Computed properties of C5H8S3 (C2/c)

This crystal was derived from C5H8O3 (C2/c) by replacing O by S.

HSE06+D3: hybrid DFT (VASP), gave the structure
r2SCAN+D3(BJ): meta-GGA DFT (our DFT code), relaxed for itself

Computing times, on virtual CPUs of a shared AMD EPYC server
Method | k-points | One run
HSE06+D3 (VASP) | 3×3×2 | not given
r2SCAN+D3(BJ) (our DFT code) | 4×4×3 | 46 s on 1 CPU
TASK (VASP) | 4×4×3 | not given
DD-r2SCANH (VASP) | 2×2×2 | not given
HSE06+BSE (VASP) | 4×4×3 | not given
One run is the wall time to compute the 32-atom cell from scratch, at fixed geometry with those k-points, plus any analysis of its bands, orbitals and charges, which differs between methods. One run of DD-r2SCANH (VASP) leaves out the run for its permittivity. Semilocal runs correct the energies, forces and stresses of HSE06+D3 (VASP) for a coarse k-mesh, and a single run's time leaves them out. The time of a method with +BSE in its name includes its semilocal bands and screening, but not the run whose gap it borrows.

An atom moved by 0.9 Å as the cell relaxed, so its bonds may not be those that it was built with. The cell's proportions changed by 29% as it relaxed. The formation energy's elemental references include diamond-cubic C and the S8 molecule. HSE06+D3 (VASP): In tests on layered crystals, this functional mostly had a layer's own lattice within 1%, but put the layers 2 to 3% too far apart. The HSE06+D3 k-mesh is coarse, which can put its gap about 0.05 eV off.

{"space_group": "C2/c (No. 15)", "abc_angstrom": [11.645, 7.733, 9.208], "angles": [90, 109.78, 90], "sites": [["H", "8f", 0.2554, 0.3365, 0.2341], ["H", "8f", 0.1318, 0.0182, 0.6566], ["H", "8f", 0.1275, 0.2375, 0.5995], ["H", "8f", 0.4138, 0.4045, 0.1107], ["C", "4e", 0, 0.4803, 0.25], ["C", "8f", 0.1479, 0.1511, 0.6988], ["C", "8f", 0.4315, 0.3103, 0.2043], ["S", "4e", 0, 0.2687, 0.25], ["S", "8f", 0.3953, 0.1012, 0.1109]]}

Property | Method and value
Band gap (eV) | HSE06+D3 gives 3.35, r2SCAN+D3(BJ) gives 2.46
Formation energy (eV/atom) | r2SCAN+D3(BJ) gives −0.120
Volume per atom (Å³) | HSE06+D3 gives 12.19, r2SCAN+D3(BJ) gives 11.67
Harmonic-mean electron mass (m_e) | HSE06+D3 gives 1.928, r2SCAN+D3(BJ) gives 2.389

In HSE06+D3 the gap is nearly direct. The hybrid DD-r2SCANH in the program VASP disagrees on the band gap, giving 4.91 eV. The machine-learned potential SevenNet-l3i5+D3(BJ) has no result, as it relaxes the crystal to another structure. Excitons were added by the Bethe-Salpeter equation (HSE06+BSE, in VASP), on r2SCAN bands moved rigidly to the gap of HSE06+D3. In tests, such excitons' binding energies lay 10 to 90% above those of published calculations. The ions are held still. In a polar crystal their screening weakens the real binding, at times severalfold if it is well under 1 eV. HSE06's gap is often 1 to 3 eV too narrow in a wide-gap crystal, and about 1 eV in a thin film, which puts the excitons too low by as much, and an index up to 15% too high. In HSE06+BSE, the lowest direct exciton's binding energy is 2.34 eV and the lowest bright exciton's energy is 2.61 eV. The binding energy counts from the smallest direct gap, and that exciton is dark or weak.

At 0 K, rVV10 in our DFT code finds no imaginary vibration at the zone centre.